Relaxed structures: CoPtAl2

A uniaxial stress strained CoPtAl2 along [100]. Positive strain is tensile. The atoms and the rest of the lattice relaxed, so that the only stress is the imposed one.

CoPtAl2 (P21), -1.5% uniaxial strain along [100], spin-polarized, relaxed in PBEsol:
{"group": "P2_1", "cell": {"a": 4.644, "b": 4.769, "c": 4.748, "beta": 90.54}, "sites": [["Al", "2a", 0.1495, 0.5947, 0.3916], ["Al", "2a", 0.3273, 0.9017, 0.91], ["Co", "2a", 0.1489, 0.3954, 0.8942], ["Pt", "2a", 0.3507, 0.1082, 0.3906]]}

CoPtAl2 (P21), -1.5% uniaxial strain along [100], spin-polarized, relaxed in HSE06 (doubtful):
{"group": "P2_1", "cell": {"a": 4.704, "b": 4.801, "c": 4.798, "beta": 90.32}, "sites": [["Al", "2a", 0.1717, 0.0964, 0.9088], ["Al", "2a", 0.3491, 0.4048, 0.3951], ["Co", "2a", 0.3512, 0.6073, 0.8906], ["Pt", "2a", 0.1457, 0.8915, 0.3899]]}

CoPtAl2 (P21), -0.75% uniaxial strain along [100], spin-polarized, relaxed in PBEsol:
{"group": "P2_1", "cell": {"a": 4.679, "b": 4.759, "c": 4.736, "beta": 90.53}, "sites": [["Al", "2a", 0.1488, 0.5947, 0.3931], ["Al", "2a", 0.3276, 0.9015, 0.9103], ["Co", "2a", 0.1475, 0.3955, 0.8947], ["Pt", "2a", 0.3512, 0.1084, 0.3912]]}

CoPtAl2 (P21), -0.75% uniaxial strain along [100], spin-polarized, relaxed in HSE06 (doubtful):
{"group": "P2_1", "cell": {"a": 4.74, "b": 4.793, "c": 4.789, "beta": 90.43}, "sites": [["Al", "2a", 0.1716, 0.0966, 0.9091], ["Al", "2a", 0.3492, 0.4049, 0.3953], ["Co", "2a", 0.3519, 0.6071, 0.8904], ["Pt", "2a", 0.1455, 0.8915, 0.3907]]}

CoPtAl2 (P21), +0.75% uniaxial strain along [100], spin-polarized, relaxed in PBEsol:
{"group": "P2_1", "cell": {"a": 4.714, "b": 4.738, "c": 4.75, "beta": 90.5}, "sites": [["Al", "2a", 0.0892, 0.5992, 0.6722], ["Al", "2a", 0.3958, 0.4051, 0.1475], ["Co", "2a", 0.1043, 0.1046, 0.8551], ["Pt", "2a", 0.3923, 0.8912, 0.3519]]}

CoPtAl2 (P21), +0.75% uniaxial strain along [100], spin-polarized, relaxed in HSE06 (doubtful):
{"group": "P2_1", "cell": {"a": 4.773, "b": 4.776, "c": 4.812, "beta": 90.54}, "sites": [["Al", "2a", 0.0907, 0.9031, 0.3288], ["Al", "2a", 0.3963, 0.0952, 0.8496], ["Co", "2a", 0.1094, 0.393, 0.1463], ["Pt", "2a", 0.3918, 0.6087, 0.6453]]}

CoPtAl2 (P21), +1.5% uniaxial strain along [100], spin-polarized, relaxed in PBEsol:
{"group": "P2_1", "cell": {"a": 4.703, "b": 4.728, "c": 4.785, "beta": 90.49}, "sites": [["Al", "2a", 0.089, 0.5996, 0.6722], ["Al", "2a", 0.397, 0.4049, 0.147], ["Co", "2a", 0.1038, 0.1046, 0.8564], ["Pt", "2a", 0.3929, 0.8909, 0.3522]]}

CoPtAl2 (P21), +1.5% uniaxial strain along [100], spin-polarized, relaxed in HSE06 (doubtful):
{"group": "P2_1", "cell": {"a": 4.765, "b": 4.768, "c": 4.847, "beta": 90.6}, "sites": [["Al", "2a", 0.0906, 0.9029, 0.329], ["Al", "2a", 0.3967, 0.0953, 0.8496], ["Co", "2a", 0.1093, 0.393, 0.1454], ["Pt", "2a", 0.3923, 0.6088, 0.6453]]}

CoPtAl2 (P21), +1.5% uniaxial strain along [100], other dimensions held, spin-polarized, relaxed in PBEsol:
{"group": "P2_1", "cell": {"a": 4.725, "b": 4.748, "c": 4.785, "beta": 90.53}, "sites": [["Al", "2a", 0.0893, 0.5992, 0.672], ["Al", "2a", 0.397, 0.4051, 0.1474], ["Co", "2a", 0.1039, 0.1049, 0.8566], ["Pt", "2a", 0.3923, 0.8909, 0.3521]]}

CoPtAl2 (P21), +1.5% uniaxial strain along [100], other dimensions held, spin-polarized, relaxed in HSE06 (doubtful):
{"group": "P2_1", "cell": {"a": 4.781, "b": 4.784, "c": 4.847, "beta": 90.47}, "sites": [["Al", "2a", 0.091, 0.9031, 0.3292], ["Al", "2a", 0.3968, 0.0952, 0.8493], ["Co", "2a", 0.1095, 0.3928, 0.1456], ["Pt", "2a", 0.3916, 0.6089, 0.6455]]}
